Relaxed structures: LaZn5Ga2

In LaZn5Ga2, one Ga atom in 8 was replaced by Al, Ge or Sn. All runs used one cell of 32 atoms, in which the atoms and the lattice relaxed.

LaZn5Ga2 (Immm), relaxed in PBEsol:
{"group": "Immm", "cell": {"a": 4.059, "b": 7.059, "c": 9.72}, "sites": [["Ga", "4j", 0, 0.5, 0.253], ["La", "2a", 0, 0, 0], ["Zn", "2d", 0, 0.5, 0], ["Zn", "8l", 0, 0.182, 0.3639]]}

LaZn5Ga2 (Immm), relaxed in HSE06:
{"group": "Immm", "cell": {"a": 4.127, "b": 7.224, "c": 9.849}, "sites": [["Ga", "4j", 0, 0.5, 0.2531], ["La", "2a", 0, 0, 0], ["Zn", "2d", 0, 0.5, 0], ["Zn", "8l", 0, 0.1822, 0.3619]]}

LaZn5Ga2 (Immm), relaxed in HSE12s:
{"group": "Immm", "cell": {"a": 4.14, "b": 7.262, "c": 9.878}, "sites": [["Ga", "4j", 0, 0.5, 0.2533], ["La", "2a", 0, 0, 0], ["Zn", "2d", 0, 0.5, 0], ["Zn", "8l", 0, 0.1822, 0.3612]]}

Al substituting for Ga in LaZn5Ga2 (Immm), 1 in 8, relaxed in r2SCAN:
{"group": "Fmm2", "cell": {"a": 8.206, "b": 14.197, "c": 19.621}, "sites": [["Al", "4a", 0, 0, 0.876], ["Ga", "4a", 0, 0, 0.1261], ["Ga", "4a", 0, 0, 0.374], ["Ga", "4a", 0, 0, 0.6259], ["Ga", "8b", 0.25, 0.25, 0.1241], ["Ga", "8b", 0.25, 0.25, 0.3755], ["La", "8c", 0, 0.2485, 0.9997], ["La", "8d", 0.2495, 0, 0.2497], ["Zn", "4a", 0, 0, 0.0014], ["Zn", "4a", 0, 0, 0.5], ["Zn", "8b", 0.25, 0.25, 0.2498], ["Zn", "8c", 0, 0.1586, 0.8171], ["Zn", "8c", 0, 0.1592, 0.6813], ["Zn", "8c", 0, 0.1594, 0.1821], ["Zn", "8c", 0, 0.1597, 0.3182], ["Zn", "16e", 0.2488, 0.0908, 0.5683], ["Zn", "16e", 0.249, 0.0908, 0.4322]]}

Al substituting for Ga in LaZn5Ga2 (Immm), 1 in 8, relaxed in PBEsol:
{"group": "Fmm2", "cell": {"a": 8.122, "b": 14.108, "c": 19.493}, "sites": [["Al", "4a", 0, 0, 0.3752], ["Ga", "4a", 0, 0, 0.1265], ["Ga", "4a", 0, 0, 0.6266], ["Ga", "4a", 0, 0, 0.8733], ["Ga", "8b", 0.25, 0.25, 0.1235], ["Ga", "8b", 0.25, 0.25, 0.3762], ["La", "8c", 0, 0.2485, 0.4998], ["La", "8d", 0.2494, 0, 0.7495], ["Zn", "4a", 0, 0, 0.5012], ["Zn", "4a", 0, 0, 0], ["Zn", "8b", 0.25, 0.25, 0.2499], ["Zn", "8c", 0, 0.1585, 0.3169], ["Zn", "8c", 0, 0.1591, 0.1814], ["Zn", "8c", 0, 0.1592, 0.6822], ["Zn", "8c", 0, 0.1595, 0.8181], ["Zn", "16e", 0.2488, 0.091, 0.9324], ["Zn", "16e", 0.2488, 0.091, 0.0682]]}

Al substituting for Ga in LaZn5Ga2 (Immm), 1 in 8, relaxed in HSE06:
{"group": "Fmm2", "cell": {"a": 8.262, "b": 14.432, "c": 19.739}, "sites": [["Al", "4a", 0, 0, 0.1251], ["Ga", "4a", 0, 0, 0.3734], ["Ga", "4a", 0, 0, 0.6267], ["Ga", "4a", 0, 0, 0.8734], ["Ga", "8b", 0.25, 0.25, 0.1237], ["Ga", "8b", 0.25, 0.25, 0.3766], ["La", "8c", 0, 0.2485, 0.0003], ["La", "8d", 0.2495, 0, 0.7505], ["Zn", "4a", 0, 0, 0.5], ["Zn", "4a", 0, 0, 0.999], ["Zn", "8b", 0.25, 0.25, 0.2501], ["Zn", "8c", 0, 0.1585, 0.1818], ["Zn", "8c", 0, 0.1589, 0.3196], ["Zn", "8c", 0, 0.1591, 0.819], ["Zn", "8c", 0, 0.1593, 0.6809], ["Zn", "16e", 0.2489, 0.0911, 0.4307], ["Zn", "16e", 0.249, 0.0911, 0.5686]]}

Ge substituting for Ga in LaZn5Ga2 (Immm), 1 in 8, relaxed in r2SCAN:
{"group": "Fmm2", "cell": {"a": 8.205, "b": 14.231, "c": 19.552}, "sites": [["Ga", "4a", 0, 0, 0.1259], ["Ga", "4a", 0, 0, 0.6265], ["Ga", "4a", 0, 0, 0.8737], ["Ga", "8b", 0.25, 0.25, 0.1239], ["Ga", "8b", 0.25, 0.25, 0.3758], ["Ge", "4a", 0, 0, 0.374], ["La", "8c", 0, 0.2497, 0.0003], ["La", "8d", 0.2497, 0, 0.2497], ["Zn", "4a", 0, 0, 0.0001], ["Zn", "4a", 0, 0, 0.5004], ["Zn", "8b", 0.25, 0.25, 0.2498], ["Zn", "8c", 0, 0.1583, 0.8177], ["Zn", "8c", 0, 0.159, 0.1816], ["Zn", "8c", 0, 0.1594, 0.6814], ["Zn", "8c", 0, 0.1613, 0.3173], ["Zn", "16e", 0.2464, 0.0917, 0.9326], ["Zn", "16e", 0.2491, 0.0907, 0.5685]]}

Ge substituting for Ga in LaZn5Ga2 (Immm), 1 in 8, relaxed in PBEsol:
{"group": "Fmm2", "cell": {"a": 8.105, "b": 14.147, "c": 19.443}, "sites": [["Ga", "4a", 0, 0, 0.1266], ["Ga", "4a", 0, 0, 0.6272], ["Ga", "4a", 0, 0, 0.8731], ["Ga", "8b", 0.25, 0.25, 0.1231], ["Ga", "8b", 0.25, 0.25, 0.3765], ["Ge", "4a", 0, 0, 0.3734], ["La", "8c", 0, 0.2496, 0.0002], ["La", "8d", 0.2495, 0, 0.2498], ["Zn", "4a", 0, 0, 0.0001], ["Zn", "4a", 0, 0, 0.5004], ["Zn", "8b", 0.25, 0.25, 0.2497], ["Zn", "8c", 0, 0.1581, 0.8174], ["Zn", "8c", 0, 0.1589, 0.1817], ["Zn", "8c", 0, 0.1592, 0.6815], ["Zn", "8c", 0, 0.161, 0.3172], ["Zn", "16e", 0.2468, 0.0919, 0.9328], ["Zn", "16e", 0.2491, 0.0909, 0.5684]]}

Ge substituting for Ga in LaZn5Ga2 (Immm), 1 in 8, relaxed in HSE06:
{"group": "Fmm2", "cell": {"a": 8.244, "b": 14.476, "c": 19.682}, "sites": [["Ga", "4a", 0, 0, 0.1266], ["Ga", "4a", 0, 0, 0.6272], ["Ga", "4a", 0, 0, 0.873], ["Ga", "8b", 0.25, 0.25, 0.1232], ["Ga", "8b", 0.25, 0.25, 0.3765], ["Ge", "4a", 0, 0, 0.3733], ["La", "8c", 0, 0.2495, 0.0003], ["La", "8d", 0.2494, 0, 0.2498], ["Zn", "4a", 0, 0, 0.0001], ["Zn", "4a", 0, 0, 0.5003], ["Zn", "8b", 0.25, 0.25, 0.2497], ["Zn", "8c", 0, 0.158, 0.8185], ["Zn", "8c", 0, 0.1587, 0.181], ["Zn", "8c", 0, 0.1591, 0.6804], ["Zn", "8c", 0, 0.1608, 0.3184], ["Zn", "16e", 0.2468, 0.092, 0.9316], ["Zn", "16e", 0.249, 0.091, 0.5693]]}

Sn substituting for Ga in LaZn5Ga2 (Immm), 1 in 8, relaxed in r2SCAN:
{"group": "Fmm2", "cell": {"a": 8.244, "b": 14.27, "c": 19.749}, "sites": [["Ga", "4a", 0, 0, 0.1266], ["Ga", "4a", 0, 0, 0.3727], ["Ga", "4a", 0, 0, 0.8741], ["Ga", "8b", 0.25, 0.25, 0.1246], ["Ga", "8b", 0.25, 0.25, 0.3761], ["La", "8c", 0, 0.2463, 0.4997], ["La", "8d", 0.2476, 0, 0.2532], ["Sn", "4a", 0, 0, 0.6252], ["Zn", "4a", 0, 0, 0.495], ["Zn", "4a", 0, 0, 0.9995], ["Zn", "8b", 0.25, 0.25, 0.2506], ["Zn", "8c", 0, 0.1569, 0.1819], ["Zn", "8c", 0, 0.1591, 0.8207], ["Zn", "8c", 0, 0.1601, 0.3179], ["Zn", "8c", 0, 0.166, 0.6883], ["Zn", "16e", 0.2361, 0.0934, 0.0645], ["Zn", "16e", 0.2478, 0.0908, 0.9307]]}

Sn substituting for Ga in LaZn5Ga2 (Immm), 1 in 8, relaxed in PBEsol:
{"group": "Fmm2", "cell": {"a": 8.142, "b": 14.182, "c": 19.641}, "sites": [["Ga", "4a", 0, 0, 0.1266], ["Ga", "4a", 0, 0, 0.6278], ["Ga", "4a", 0, 0, 0.8727], ["Ga", "8b", 0.25, 0.25, 0.1232], ["Ga", "8b", 0.25, 0.25, 0.376], ["La", "8c", 0, 0.2468, 0.5003], ["La", "8d", 0.2476, 0, 0.7469], ["Sn", "4a", 0, 0, 0.3742], ["Zn", "4a", 0, 0, 0.0006], ["Zn", "4a", 0, 0, 0.5048], ["Zn", "8b", 0.25, 0.25, 0.2493], ["Zn", "8c", 0, 0.1568, 0.8177], ["Zn", "8c", 0, 0.159, 0.1793], ["Zn", "8c", 0, 0.1598, 0.682], ["Zn", "8c", 0, 0.1655, 0.3116], ["Zn", "16e", 0.2365, 0.0936, 0.9358], ["Zn", "16e", 0.248, 0.091, 0.0693]]}

Sn substituting for Ga in LaZn5Ga2 (Immm), 1 in 8, relaxed in HSE06:
{"group": "Fmm2", "cell": {"a": 8.282, "b": 14.518, "c": 19.866}, "sites": [["Ga", "4a", 0, 0, 0.1268], ["Ga", "4a", 0, 0, 0.6278], ["Ga", "4a", 0, 0, 0.8726], ["Ga", "8b", 0.25, 0.25, 0.1232], ["Ga", "8b", 0.25, 0.25, 0.3761], ["La", "8c", 0, 0.2469, 0.5002], ["La", "8d", 0.2475, 0, 0.7471], ["Sn", "4a", 0, 0, 0.3741], ["Zn", "4a", 0, 0, 0.0005], ["Zn", "4a", 0, 0, 0.5046], ["Zn", "8b", 0.25, 0.25, 0.2494], ["Zn", "8c", 0, 0.1569, 0.8188], ["Zn", "8c", 0, 0.1588, 0.179], ["Zn", "8c", 0, 0.1596, 0.6809], ["Zn", "8c", 0, 0.1653, 0.3134], ["Zn", "16e", 0.2368, 0.0937, 0.9344], ["Zn", "16e", 0.2479, 0.0911, 0.0701]]}

Sn substituting for Ga in LaZn5Ga2 (Immm), 1 in 8, relaxed in HSE12s:
{"group": "Fmm2", "cell": {"a": 8.307, "b": 14.598, "c": 19.919}, "sites": [["Ga", "4a", 0, 0, 0.1269], ["Ga", "4a", 0, 0, 0.6278], ["Ga", "4a", 0, 0, 0.8726], ["Ga", "8b", 0.25, 0.25, 0.1231], ["Ga", "8b", 0.25, 0.25, 0.3761], ["La", "8c", 0, 0.247, 0.5001], ["La", "8d", 0.2475, 0, 0.7472], ["Sn", "4a", 0, 0, 0.374], ["Zn", "4a", 0, 0, 0.0005], ["Zn", "4a", 0, 0, 0.5045], ["Zn", "8b", 0.25, 0.25, 0.2494], ["Zn", "8c", 0, 0.1569, 0.8191], ["Zn", "8c", 0, 0.1588, 0.1787], ["Zn", "8c", 0, 0.1596, 0.6805], ["Zn", "8c", 0, 0.1652, 0.3139], ["Zn", "16e", 0.237, 0.0936, 0.934], ["Zn", "16e", 0.2479, 0.0911, 0.0704]]}
